Trigonal TiSnSi2O8 from first principles

This crystal was modelled from GeSi3O8 (P3m1; itself made from SiO2 by substitution) by replacing Ge by Ti, then replacing 33.3% of the Si by Sn in an ordered pattern.

We optimised the atoms and lattice with plane-wave PBEsol in our DFT code, keeping the symmetry. We then ran the hybrid HSE06 (VASP) on the result. For comparison we relaxed it with the machine-learned potential SevenNet-l3i5.

Computing times, on virtual CPUs of a shared Intel Xeon (Granite Rapids) server
Method | k-points | One run
PBEsol (our DFT code) | 6×6×3 | 71 s on 1 CPU
r2SCAN (VASP) | 6×6×3 | not given
HSE06 (VASP) | 3×3×2 | not given
SevenNet-l3i5 | n/a | under 1 s on 1 CPU
One run is the wall time to compute the 12-atom cell from scratch, at fixed geometry with those k-points, plus any analysis of its bands, orbitals and charges, which differs between methods.

A machine-learned potential finds that this structure, once disturbed, distorts and gains at least 31 meV per atom.

The crystal is trigonal (P3m1). Its primitive cell in extended XYZ format, in Å:
12
Lattice="5.669 0 0 -2.8345 4.9095 0 0 0 9.2422" pbc="T T T"
O -1.309 2.517 0.103
O 2.835 0.088 4.604
O 1.493 2.411 4.604
O 1.309 2.517 0.103
O 2.835 1.637 6.742
O 0 3.273 2.267
O 4.176 2.411 4.604
O 0 4.785 0.103
Sn 2.835 1.637 8.646
Si 0 3.273 0.638
Si 2.835 1.637 5.125
Ti 0 3.273 4.052

Ti has 4 O at 1.78 to 1.81 Å; Si has 4 O at 1.60 to 1.63 Å; Sn has 4 O at 1.89 to 1.90 Å.

Band gap (eV): PBEsol gives 3.48, HSE06 gives 5.31
Formation energy (eV/atom): PBEsol gives −2.467, SevenNet-l3i5 gives −2.443
Volume per atom (Å³): PBEsol gives 21.44, SevenNet-l3i5 gives 21.82
Harmonic-mean electron mass (m_e): PBEsol gives 1.009
Harmonic-mean hole mass (m_e): PBEsol gives 1.70

In PBEsol the gap is direct; the valence edge is mainly O p; the conduction edge is mainly Sn s and O s.

At 0 K, PBEsol finds it unstable, with imaginary vibration at the zone centre (down to 145i cm⁻¹).